KNaSeO4 (P-3m1)

The starting structure is that of KNaSO4 (P-3m1), with S replaced by Se.

Method
We optimised the atoms and lattice with plane-wave PBEsol in GPAW, keeping the symmetry. We then ran the hybrid HSE06@PBE (GPAW) and mBJ (VASP) on the result. For comparison we relaxed it with the machine-learned potential MACE-MPA-0+D3(BJ).

Computing times, on virtual CPUs of a shared server
Method | k-points | One run
PBEsol (GPAW) | 5×5×4 | 4.4 min on 2 CPUs
mBJ (VASP) | 5×5×4 | not given
HSE06@PBE (GPAW) | 3×3×2 | 2.7 min on 4 CPUs
MACE-MPA-0+D3(BJ) | n/a | under 1 s on 1 CPU
One run is the wall time to compute the 14-atom cell from scratch, at fixed geometry with those k-points, plus any analysis of its bands, orbitals and charges, which differs between methods.

A machine-learned potential finds that this structure, once disturbed, distorts and gains at least 18 meV per atom.

Structure
The crystal is trigonal, P-3m1 (No. 164), with a = 5.775 Å, c = 7.378 Å. Its sites are O 6i (0.1775, 0.3549, 0.291), 2d (2/3, 1/3, 0.013); Na 1b (0, 0, 1/2), 1a (0, 0, 0); K 2d (2/3, 1/3, 0.346); Se 2d (1/3, 2/3, 0.209). Na has 6 O at 2.35 to 2.78 Å; Se has 4 O at 1.64 to 1.67 Å.

Stability
At 0 K, MACE-MPA-0+D3(BJ) finds it unstable, with imaginary vibration at the zone centre (down to 27i cm⁻¹).

Properties
Band gap (eV): PBEsol gives 3.67, HSE06@PBE gives 5.64, mBJ gives 6.55
Formation energy (eV/atom): PBEsol gives −1.388, MACE-MPA-0+D3(BJ) gives −1.579
Volume per atom (Å³): PBEsol gives 15.22, MACE-MPA-0+D3(BJ) gives 15.39
Harmonic-mean electron mass (m_e): PBEsol gives 0.532

In PBEsol the gap is direct; the valence edge is mainly O p; the conduction edge is mainly O p and O s.